Relaxed structures: Sc3Se

Films of Sc3Se with (001) faces were cut to different thicknesses. Each has the bulk's composition, and bare surfaces. The in-plane lattice was held at the bulk's, and all atoms relaxed.

Sc3Se (Cmcm), relaxed in r2SCAN+D3(BJ)-ATM+SOC:
{"group": "Cmcm", "cell": {"a": 3.596, "b": 10.947, "c": 8.516}, "sites": [["Sc", "4c", 0, 0.0642, 0.75], ["Sc", "8f", 0, 0.3625, 0.5443], ["Se", "4c", 0, 0.239, 0.25]]}

The (001) surface of Sc3Se (Cmcm), 4.2 Å film, relaxed in r2SCAN:
4
Lattice="5.8003 -0.0001 0 -1.1252 3.4333 0 0 0 16.4768" pbc="T T F"
Sc 3.879 1.271 6.584
Sc 0.533 0.175 8.238
Se 2.14 2.602 8.238
Sc 3.879 1.271 9.893

The (001) surface of Sc3Se (Cmcm), 4.2 Å film, relaxed in PBEsol:
4
Lattice="5.7253 0 0 -1.1107 3.3888 0 0 0 16.4768" pbc="T T F"
Sc 3.822 1.252 6.608
Sc 0.555 0.182 8.238
Se 2.099 2.564 8.238
Sc 3.822 1.252 9.869

The (001) surface of Sc3Se (Cmcm), 4.2 Å film, relaxed in r2SCAN+D3(BJ)-ATM+SOC:
4
Lattice="5.7611 -0.004 0 -1.12 3.4173 0 0 0 16.4768" pbc="T T F"
Sc 3.85 1.262 6.569
Sc 0.52 0.17 8.238
Se 2.138 2.593 8.238
Sc 3.85 1.262 9.908

The (001) surface of Sc3Se (Cmcm), 8.5 Å film, relaxed in r2SCAN:
8
Lattice="5.8003 -0.0001 0 -1.1252 3.4333 0 0 0 20.7026" pbc="T T F"
Sc 3.906 1.28 6.597
Se 2.162 2.61 8.222
Sc 0.65 0.213 8.26
Sc 3.801 1.246 9.973
Sc 0.874 2.188 10.729
Sc 4.025 3.22 12.443
Se 2.513 0.823 12.481
Sc 0.769 2.153 14.105

The (001) surface of Sc3Se (Cmcm), 8.5 Å film, relaxed in PBEsol:
8
Lattice="5.7253 0 0 -1.1107 3.3888 0 0 0 20.7026" pbc="T T F"
Sc 3.807 1.248 6.631
Sc 0.637 0.209 8.248
Se 2.133 2.575 8.283
Sc 3.766 1.234 9.99
Sc 0.848 2.154 10.713
Se 2.482 0.813 12.42
Sc 3.978 3.18 12.455
Sc 0.808 2.141 14.071

The (001) surface of Sc3Se (Cmcm), 8.5 Å film, relaxed in r2SCAN+D3(BJ)-ATM+SOC:
8
Lattice="5.7611 -0.004 0 -1.12 3.4173 0 0 0 20.7026" pbc="T T F"
Sc 3.877 1.271 6.591
Se 2.154 2.598 8.227
Sc 0.64 0.21 8.26
Sc 3.777 1.238 9.979
Sc 0.865 2.176 10.724
Sc 4.001 3.203 12.442
Se 2.487 0.815 12.475
Sc 0.765 2.143 14.112

The (001) surface of Sc3Se (Cmcm), 12.7 Å film, relaxed in r2SCAN:
12
Lattice="5.8003 -0.0001 0 -1.1252 3.4333 0 0 0 24.9283" pbc="T T F"
Sc 3.887 1.274 6.578
Sc 0.646 0.212 8.231
Se 2.143 2.603 8.195
Sc 3.786 1.241 9.942
Sc 0.861 2.183 10.699
Se 2.498 0.819 12.464
Sc 3.988 3.208 12.464
Sc 0.861 2.183 14.229
Sc 3.786 1.241 14.986
Sc 0.646 0.212 16.697
Se 2.143 2.603 16.733
Sc 3.887 1.274 18.35

The (001) surface of Sc3Se (Cmcm), 12.7 Å film, relaxed in PBEsol:
12
Lattice="5.7253 0 0 -1.1107 3.3888 0 0 0 24.9283" pbc="T T F"
Sc 3.798 1.245 6.643
Sc 0.639 0.209 8.257
Se 2.114 2.569 8.279
Sc 3.758 1.232 9.977
Sc 0.851 2.155 10.713
Se 2.477 0.812 12.464
Sc 3.958 3.174 12.464
Sc 0.851 2.155 14.215
Sc 3.758 1.232 14.951
Se 2.114 2.569 16.65
Sc 0.639 0.209 16.671
Sc 3.798 1.245 18.285

The (001) surface of Sc3Se (Cmcm), 12.7 Å film, relaxed in r2SCAN+D3(BJ)-ATM+SOC:
12
Lattice="5.7611 -0.004 0 -1.12 3.4173 0 0 0 24.9283" pbc="T T F"
Sc 3.857 1.264 6.581
Sc 0.635 0.208 8.242
Se 2.132 2.591 8.21
Sc 3.763 1.233 9.956
Sc 0.852 2.171 10.703
Se 2.476 0.812 12.464
Sc 3.967 3.192 12.464
Sc 0.852 2.171 14.226
Sc 3.763 1.233 14.972
Sc 0.635 0.208 16.686
Se 2.132 2.591 16.718
Sc 3.857 1.264 18.347

The (001) surface of Sc3Se (Cmcm), 16.9 Å film, relaxed in r2SCAN:
16
Lattice="5.8003 -0.0001 0 -1.1252 3.4333 0 0 0 29.154" pbc="T T F"
Sc 3.875 1.27 6.551
Sc 0.636 0.209 8.201
Se 2.132 2.6 8.172
Sc 3.779 1.239 9.914
Sc 0.857 2.182 10.677
Se 2.495 0.818 12.434
Sc 3.988 3.208 12.429
Sc 0.878 2.189 14.201
Sc 3.797 1.244 14.953
Sc 0.687 0.225 16.725
Se 2.18 2.615 16.72
Sc 3.818 1.251 18.477
Sc 0.896 2.195 19.24
Se 2.543 0.833 20.982
Sc 4.039 3.225 20.953
Sc 0.8 2.163 22.603

The (001) surface of Sc3Se (Cmcm), 16.9 Å film, relaxed in PBEsol:
16
Lattice="5.7253 0 0 -1.1107 3.3888 0 0 0 29.154" pbc="T T F"
Sc 3.785 1.241 6.644
Sc 0.632 0.207 8.253
Se 2.105 2.566 8.282
Sc 3.75 1.229 9.976
Sc 0.846 2.154 10.718
Se 2.473 0.81 12.459
Sc 3.954 3.172 12.461
Sc 0.86 2.158 14.209
Sc 3.755 1.231 14.945
Sc 0.66 0.216 16.693
Se 2.142 2.578 16.695
Sc 3.769 1.235 18.436
Sc 0.864 2.16 19.178
Se 2.51 0.823 20.872
Sc 3.983 3.182 20.901
Sc 0.829 2.148 22.51

The (001) surface of Sc3Se (Cmcm), 16.9 Å film, relaxed in r2SCAN+D3(BJ)-ATM+SOC:
16
Lattice="5.7611 -0.004 0 -1.12 3.4173 0 0 0 29.154" pbc="T T F"
Sc 3.848 1.261 6.564
Sc 0.628 0.206 8.222
Se 2.125 2.589 8.196
Sc 3.757 1.231 9.939
Sc 0.85 2.171 10.69
Se 2.475 0.811 12.444
Sc 3.968 3.193 12.439
Sc 0.868 2.177 14.206
Sc 3.774 1.237 14.948
Sc 0.673 0.221 16.715
Se 2.167 2.602 16.71
Sc 3.792 1.243 18.464
Sc 0.884 2.182 19.215
Sc 4.014 3.208 20.932
Se 2.516 0.825 20.958
Sc 0.793 2.152 22.59
